Relaxed structures: Ba2MgZn3Al4

One point defect at a time was put into Ba2MgZn3Al4: Zn-on-Al antisite (site 1 of 3); Zn vacancy (4-fold site); Al interstitial. The perfect cell has 30 atoms. Its lattice was held, and the atoms relaxed.

Ba2MgZn3Al4 (P-4m2), relaxed in r2SCAN:
{"group": "P-4m2", "cell": {"a": 4.508, "c": 11.569}, "sites": [["Al", "1c", 0.5, 0.5, 0.5], ["Al", "1d", 0, 0, 0.5], ["Al", "2g", 0, 0.5, 0.1382], ["Ba", "2g", 0, 0.5, 0.7437], ["Mg", "1a", 0, 0, 0], ["Zn", "1b", 0.5, 0.5, 0], ["Zn", "2g", 0, 0.5, 0.3736]]}

Ba2MgZn3Al4 (P-4m2), relaxed in PBEsol:
{"group": "P-4m2", "cell": {"a": 4.466, "c": 11.406}, "sites": [["Al", "1c", 0.5, 0.5, 0.5], ["Al", "1d", 0, 0, 0.5], ["Al", "2g", 0, 0.5, 0.1409], ["Ba", "2g", 0, 0.5, 0.7428], ["Mg", "1a", 0, 0, 0], ["Zn", "1b", 0.5, 0.5, 0], ["Zn", "2g", 0, 0.5, 0.373]]}

A neutral Zn-on-Al antisite (site 1 of 3) in Ba2MgZn3Al4 (P-4m2), 30-atom cell, relaxed in r2SCAN:
{"group": "C222", "cell": {"a": 6.375, "b": 19.124, "c": 11.569}, "sites": [["Al", "2d", 0, 0, 0.5], ["Al", "4h", 0, 0.1697, 0.5], ["Al", "4h", 0, 0.3309, 0.5], ["Al", "4k", 0.25, 0.25, 0.136], ["Al", "8l", 0.2498, 0.4175, 0.8598], ["Ba", "4k", 0.25, 0.25, 0.7463], ["Ba", "8l", 0.2496, 0.4166, 0.2592], ["Mg", "2a", 0, 0, 0], ["Mg", "4g", 0, 0.3354, 0], ["Zn", "2b", 0, 0.5, 0], ["Zn", "2c", 0, 0.5, 0.5], ["Zn", "4g", 0, 0.1658, 0], ["Zn", "4k", 0.25, 0.25, 0.3713], ["Zn", "8l", 0.2481, 0.0848, 0.6228]]}

A neutral Zn-on-Al antisite (site 1 of 3) in Ba2MgZn3Al4 (P-4m2), 30-atom cell, relaxed in PBEsol:
{"group": "C222", "cell": {"a": 6.315, "b": 18.946, "c": 11.406}, "sites": [["Al", "2d", 0, 0, 0.5], ["Al", "4h", 0, 0.1694, 0.5], ["Al", "4h", 0, 0.3312, 0.5], ["Al", "4k", 0.25, 0.25, 0.1383], ["Al", "8l", 0.2499, 0.0825, 0.8567], ["Ba", "4k", 0.25, 0.25, 0.7455], ["Ba", "8l", 0.2496, 0.4166, 0.2602], ["Mg", "2a", 0, 0, 0], ["Mg", "4g", 0, 0.3357, 0], ["Zn", "2b", 0, 0.5, 0], ["Zn", "2c", 0, 0.5, 0.5], ["Zn", "4g", 0, 0.1656, 0], ["Zn", "4k", 0.25, 0.25, 0.3707], ["Zn", "8l", 0.2491, 0.0844, 0.6234]]}

A neutral Zn vacancy (4-fold site) in Ba2MgZn3Al4 (P-4m2), 30-atom cell, relaxed in r2SCAN:
{"group": "C222", "cell": {"a": 6.375, "b": 19.124, "c": 11.569}, "sites": [["Al", "2c", 0, 0.5, 0.5], ["Al", "2d", 0, 0, 0.5], ["Al", "4h", 0, 0.1641, 0.5], ["Al", "4h", 0, 0.3357, 0.5], ["Al", "4k", 0.25, 0.25, 0.1441], ["Al", "8l", 0.2217, 0.0926, 0.8579], ["Ba", "4k", 0.25, 0.25, 0.7376], ["Ba", "8l", 0.237, 0.4196, 0.2542], ["Mg", "2a", 0, 0, 0], ["Mg", "4g", 0, 0.331, 0], ["Zn", "4g", 0, 0.1713, 0], ["Zn", "4k", 0.25, 0.25, 0.3772], ["Zn", "8l", 0.246, 0.0837, 0.6265]]}

A neutral Zn vacancy (4-fold site) in Ba2MgZn3Al4 (P-4m2), 30-atom cell, relaxed in PBEsol:
{"group": "C222", "cell": {"a": 6.315, "b": 18.946, "c": 11.406}, "sites": [["Al", "2c", 0, 0.5, 0.5], ["Al", "2d", 0, 0, 0.5], ["Al", "4h", 0, 0.1645, 0.5], ["Al", "4h", 0, 0.3352, 0.5], ["Al", "4k", 0.25, 0.25, 0.1464], ["Al", "8l", 0.221, 0.0925, 0.8554], ["Ba", "4k", 0.25, 0.25, 0.7373], ["Ba", "8l", 0.2372, 0.4196, 0.2555], ["Mg", "2a", 0, 0, 0], ["Mg", "4g", 0, 0.3318, 0], ["Zn", "4g", 0, 0.1715, 0], ["Zn", "4k", 0.25, 0.25, 0.3765], ["Zn", "8l", 0.2465, 0.0836, 0.6267]]}

A neutral Al interstitial in Ba2MgZn3Al4 (P-4m2), 30-atom cell, relaxed in r2SCAN:
31
Lattice="4.5076 4.5076 0 -9.0152 4.5076 0 0 0 11.5687" pbc="T T T"
Zn -2.209 6.655 0.046
Mg -0.003 4.35 0.141
Mg -4.602 4.506 0.13
Al -6.794 6.563 0.052
Mg -4.385 8.659 0.134
Al -6.749 4.293 1.803
Al 2.241 4.061 1.877
Al -2.241 4.693 1.851
Ba -0.131 2.034 3.002
Ba 0.156 6.653 3.014
Ba -4.523 6.594 3.212
Zn -6.757 4.335 4.401
Zn 2.235 4.297 4.488
Zn -2.229 4.395 4.46
Al -6.866 6.52 5.849
Al -2.152 6.658 5.85
Al -2.243 2.1 5.861
Al -4.53 4.288 5.86
Al -0.008 4.335 5.853
Al -4.467 8.902 5.861
Zn -4.506 6.59 7.22
Zn -0.052 2.065 7.36
Zn 0.059 6.613 7.355
Ba 2.215 4.237 8.492
Ba -2.206 4.441 8.525
Ba -6.757 4.337 8.665
Al -4.491 6.589 9.92
Al -0.139 2.024 10.081
Al 0.127 6.653 10.091
Zn 2.359 5.425 11.408
Zn -2.34 3.207 11.465

A neutral Al interstitial in Ba2MgZn3Al4 (P-4m2), 30-atom cell, relaxed in PBEsol:
31
Lattice="4.4656 4.4656 0 -8.9313 4.4656 0 0 0 11.4057" pbc="T T T"
Al -6.733 6.514 0.036
Zn -2.183 6.599 0.023
Mg -0.018 4.311 0.143
Mg -4.559 4.48 0.121
Mg -4.321 8.569 0.138
Al -6.675 4.25 1.812
Al -2.227 4.676 1.848
Al 2.219 4.023 1.886
Ba -0.136 2.019 2.965
Ba 0.163 6.594 2.979
Ba -4.485 6.538 3.185
Zn -6.692 4.293 4.352
Zn 2.213 4.267 4.436
Zn -2.211 4.352 4.395
Al -2.226 2.09 5.782
Al -4.476 4.25 5.78
Al -0.017 4.3 5.775
Al -6.798 6.467 5.767
Al -2.133 6.584 5.773
Al -4.43 8.818 5.778
Zn -4.461 6.53 7.112
Zn -0.053 2.049 7.263
Zn 0.055 6.551 7.266
Ba 2.194 4.198 8.343
Ba -2.188 4.393 8.409
Ba -6.692 4.305 8.525
Al -4.445 6.537 9.734
Al -0.141 2.002 9.914
Al 0.121 6.589 9.923
Zn 2.343 5.319 11.214
Zn -2.328 3.141 11.331
